Relaxed structures: Ge4Te3Se

The amount of Sb in a sheet of Ge4Te3Se was varied, by putting it in place of one Te atom (site 2 of 2) in cells of 32 and 16 atoms. In each cell the atoms and the in-plane lattice relaxed.

Sb substituting for Te (site 2 of 2) in a sheet of Ge4Te3Se, 8.33% Sb, spin-polarized, relaxed in PBE (GPAW) (doubtful: the k-mesh, or the interpolation on it, may be too coarse):
32
Lattice="8.6009 8.3485 0 -8.6009 8.3485 0 0 0 15.7473" pbc="T T F"
Sb 2.36 3.131 6.125
Te -1.98 7.277 6.282
Te 6.621 7.333 6.282
Te 2.291 11.479 6.298
Se -2.09 3.131 6.56
Se -6.385 7.288 6.554
Se 2.216 7.322 6.554
Se -2.084 11.479 6.558
Ge 0.502 0.933 6.659
Ge 4.681 5.004 6.68
Ge -3.86 5.079 6.684
Ge 0.502 5.328 6.659
Ge 0.418 9.248 6.693
Ge 4.741 9.53 6.684
Ge -3.92 9.605 6.68
Ge 0.418 13.711 6.693
Ge 2.43 3.131 8.899
Ge -1.855 7.29 9.006
Ge 6.746 7.32 9.006
Ge 2.451 11.479 9.005
Ge -1.785 3.131 9.067
Ge -6.096 7.308 9.065
Ge 2.505 7.302 9.065
Ge -1.808 11.479 9.074
Te 0.135 1.059 9.374
Te -4.169 5.226 9.398
Te 0.135 5.203 9.374
Te 4.405 5.207 9.387
Te -4.196 9.403 9.387
Te 0.116 9.387 9.403
Te 4.432 9.384 9.398
Te 0.116 13.572 9.403

Sb substituting for Te (site 2 of 2) in a sheet of Ge4Te3Se, 16.7% Sb, spin-polarized, relaxed in PBE (GPAW) (doubtful: the k-mesh, or the interpolation on it, may be too coarse):
16
Lattice="-8.6351 0 0 0 -8.2168 0 0 0 15.7473" pbc="T T F"
Sb -6.272 -5.136 6.128
Te -1.981 -1.027 6.29
Se -2.115 -5.136 6.577
Se -6.424 -1.027 6.566
Ge -8.133 -7.258 6.678
Ge -3.927 -7.034 6.695
Ge -3.927 -3.237 6.695
Ge -8.133 -3.013 6.678
Ge -6.163 -5.136 8.875
Ge -1.835 -1.027 9.01
Ge -1.825 -5.136 9.082
Ge -6.142 -1.027 9.076
Te -8.515 -7.183 9.402
Te -4.217 -7.182 9.412
Te -8.515 -3.088 9.402
Te -4.217 -3.089 9.412
